Relaxed structures: CdZn2O3

In CdZn2O3, one Cd atom in 6 (site 2 of 2) was replaced by Ga or In. All runs used one cell of 36 atoms, in which the atoms and the lattice relaxed.

Ga substituting for Cd (site 2 of 2) in CdZn2O3 (P3m1), 1 in 6, relaxed in PBEsol (VASP):
{"group": "P31m", "cell": {"a": 5.706, "c": 16.487}, "sites": [["Cd", "2b", "1/3", "2/3", 0.6627], ["Cd", "3c", 0, 0.312, 0.8458], ["Ga", "1a", 0, 0, 0.6485], ["O", "1a", 0, 0, 0.2933], ["O", "1a", 0, 0, 0.7607], ["O", "2b", "1/3", "2/3", 0.293], ["O", "2b", "1/3", "2/3", 0.7916], ["O", "3c", 0, 0.3309, 0.9789], ["O", "3c", 0, 0.3362, 0.4499], ["O", "3c", 0, 0.6664, 0.1363], ["O", "3c", 0, 0.6976, 0.6055], ["Zn", "1a", 0, 0, 0.1723], ["Zn", "2b", "1/3", "2/3", 0.1724], ["Zn", "3c", 0, 0.3339, 0.3286], ["Zn", "3c", 0, 0.6648, 0.016], ["Zn", "3c", 0, 0.6687, 0.4842]]}

In substituting for Cd (site 2 of 2) in CdZn2O3 (P3m1), 1 in 6, relaxed in PBEsol (VASP):
{"group": "P31m", "cell": {"a": 5.735, "c": 16.631}, "sites": [["Cd", "2b", "1/3", "2/3", 0.6626], ["Cd", "3c", 0, 0.3253, 0.8495], ["In", "1a", 0, 0, 0.653], ["O", "1a", 0, 0, 0.2917], ["O", "1a", 0, 0, 0.7771], ["O", "2b", "1/3", "2/3", 0.2919], ["O", "2b", "1/3", "2/3", 0.7908], ["O", "3c", 0, 0.3319, 0.9813], ["O", "3c", 0, 0.3333, 0.4467], ["O", "3c", 0, 0.6664, 0.1369], ["O", "3c", 0, 0.6737, 0.6003], ["Zn", "1a", 0, 0, 0.1722], ["Zn", "2b", "1/3", "2/3", 0.1724], ["Zn", "3c", 0, 0.3332, 0.3268], ["Zn", "3c", 0, 0.6655, 0.4808], ["Zn", "3c", 0, 0.6656, 0.0179]]}
